Relaxed structures: Cu2Al3

In Cu2Al3, one Al atom in 18 (6-fold site) was replaced by Li, As or Sb. All runs used one cell of 30 atoms, in which the atoms and the lattice relaxed.

Cu2Al3 (P-3m1), relaxed in vdW-DF-cx (VASP):
{"group": "P-3m1", "cell": {"a": 4.111, "c": 5.01}, "sites": [["Al", "1a", 0, 0, 0], ["Al", "2d", "1/3", "2/3", 0.6493], ["Cu", "2d", "1/3", "2/3", 0.16]]}

Li substituting for Al (6-fold site) in Cu2Al3 (P-3m1), 1 in 18, relaxed in r2SCAN (VASP):
{"group": "P-31m", "cell": {"a": 7.134, "c": 9.855}, "sites": [["Al", "1b", 0, 0, 0.5], ["Al", "2c", "1/3", "2/3", 0], ["Al", "2d", "1/3", "2/3", 0.5], ["Al", "6k", 0, 0.3308, 0.8262], ["Al", "6k", 0, 0.3342, 0.3214], ["Cu", "6k", 0, 0.3332, 0.5777], ["Cu", "6k", 0, 0.3358, 0.0758], ["Li", "1a", 0, 0, 0]]}

Li substituting for Al (6-fold site) in Cu2Al3 (P-3m1), 1 in 18, relaxed in PBEsol (Quantum ESPRESSO):
{"group": "P-31m", "cell": {"a": 7.118, "c": 9.84}, "sites": [["Al", "1b", 0, 0, 0.5], ["Al", "2c", "1/3", "2/3", 0], ["Al", "2d", "1/3", "2/3", 0.5], ["Al", "6k", 0, 0.3294, 0.8259], ["Al", "6k", 0, 0.3351, 0.3211], ["Cu", "6k", 0, 0.3329, 0.5771], ["Cu", "6k", 0, 0.3357, 0.0753], ["Li", "1a", 0, 0, 0]]}

As substituting for Al (6-fold site) in Cu2Al3 (P-3m1), 1 in 18, relaxed in r2SCAN (VASP):
{"group": "P-31m", "cell": {"a": 7.143, "c": 10.017}, "sites": [["Al", "1b", 0, 0, 0.5], ["Al", "2c", "1/3", "2/3", 0], ["Al", "2d", "1/3", "2/3", 0.5], ["Al", "6k", 0, 0.3326, 0.8237], ["Al", "6k", 0, 0.3348, 0.3257], ["As", "1a", 0, 0, 0], ["Cu", "6k", 0, 0.3313, 0.579], ["Cu", "6k", 0, 0.343, 0.0822]]}

As substituting for Al (6-fold site) in Cu2Al3 (P-3m1), 1 in 18, relaxed in PBEsol (Quantum ESPRESSO):
{"group": "P-31m", "cell": {"a": 7.131, "c": 9.993}, "sites": [["Al", "1b", 0, 0, 0.5], ["Al", "2c", "1/3", "2/3", 0], ["Al", "2d", "1/3", "2/3", 0.5], ["Al", "6k", 0, 0.3316, 0.8234], ["Al", "6k", 0, 0.3353, 0.3251], ["As", "1a", 0, 0, 0], ["Cu", "6k", 0, 0.3311, 0.5782], ["Cu", "6k", 0, 0.3434, 0.0814]]}

Sb substituting for Al (6-fold site) in Cu2Al3 (P-3m1), 1 in 18, relaxed in r2SCAN (VASP):
{"group": "P-31m", "cell": {"a": 7.191, "c": 10.063}, "sites": [["Al", "1b", 0, 0, 0.5], ["Al", "2c", "1/3", "2/3", 0], ["Al", "2d", "1/3", "2/3", 0.5], ["Al", "6k", 0, 0.3342, 0.3271], ["Al", "6k", 0, 0.336, 0.8213], ["Cu", "6k", 0, 0.3312, 0.5786], ["Cu", "6k", 0, 0.3489, 0.0849], ["Sb", "1a", 0, 0, 0]]}

Sb substituting for Al (6-fold site) in Cu2Al3 (P-3m1), 1 in 18, relaxed in PBEsol (Quantum ESPRESSO):
{"group": "P-31m", "cell": {"a": 7.181, "c": 10.036}, "sites": [["Al", "1b", 0, 0, 0.5], ["Al", "2c", "1/3", "2/3", 0], ["Al", "2d", "1/3", "2/3", 0.5], ["Al", "6k", 0, 0.3345, 0.3263], ["Al", "6k", 0, 0.335, 0.821], ["Cu", "6k", 0, 0.3311, 0.5776], ["Cu", "6k", 0, 0.3496, 0.084], ["Sb", "1a", 0, 0, 0]]}

Sb substituting for Al (6-fold site) in Cu2Al3 (P-3m1), 1 in 18, relaxed in vdW-DF-cx (VASP):
{"group": "P-31m", "cell": {"a": 7.212, "c": 10.099}, "sites": [["Al", "1b", 0, 0, 0.5], ["Al", "2c", "1/3", "2/3", 0], ["Al", "2d", "1/3", "2/3", 0.5], ["Al", "6k", 0, 0.3345, 0.3265], ["Al", "6k", 0, 0.3348, 0.8211], ["Cu", "6k", 0, 0.331, 0.5783], ["Cu", "6k", 0, 0.3501, 0.0848], ["Sb", "1a", 0, 0, 0]]}
